Relaxed structures: Ga3PAs2

In Ga3PAs2, every P atom was replaced by N or Sb. Each began in the structure of Ga3PAs2, and the atoms and the lattice relaxed within its symmetry.

Ga3NAs2 (I-4m2), relaxed in WC (GPAW):
{"group": "I-4m2", "cell": {"a": 3.773, "c": 15.728}, "sites": [["As", "4e", 0, 0, 0.1554], ["Ga", "2d", 0, 0.5, 0.75], ["Ga", "4f", 0, 0.5, 0.0603], ["N", "2b", 0, 0, 0.5]]}

Ga3NAs2 (I-4m2), relaxed in PBEsol+D3 (SIESTA):
{"group": "I-4m2", "cell": {"a": 3.752, "c": 15.711}, "sites": [["As", "4e", 0, 0, 0.1554], ["Ga", "2d", 0, 0.5, 0.75], ["Ga", "4f", 0, 0.5, 0.0604], ["N", "2b", 0, 0, 0.5]]}

Ga3SbAs2 (I-4m2), relaxed in WC (GPAW):
{"group": "I-4m2", "cell": {"a": 4.133, "c": 17.443}, "sites": [["As", "4e", 0, 0, 0.1705], ["Ga", "2d", 0, 0.5, 0.75], ["Ga", "4f", 0, 0.5, 0.0909], ["Sb", "2b", 0, 0, 0.5]]}

Ga3SbAs2 (I-4m2), relaxed in r2SCAN+rVV10 (VASP):
{"group": "I-4m2", "cell": {"a": 4.112, "c": 17.367}, "sites": [["As", "4e", 0, 0, 0.1709], ["Ga", "2d", 0, 0.5, 0.75], ["Ga", "4f", 0, 0.5, 0.0917], ["Sb", "2b", 0, 0, 0.5]]}

Ga3SbAs2 (I-4m2), relaxed in PBEsol+D3 (SIESTA):
{"group": "I-4m2", "cell": {"a": 4.123, "c": 17.403}, "sites": [["As", "4e", 0, 0, 0.1708], ["Ga", "2d", 0, 0.5, 0.75], ["Ga", "4f", 0, 0.5, 0.0912], ["Sb", "2b", 0, 0, 0.5]]}
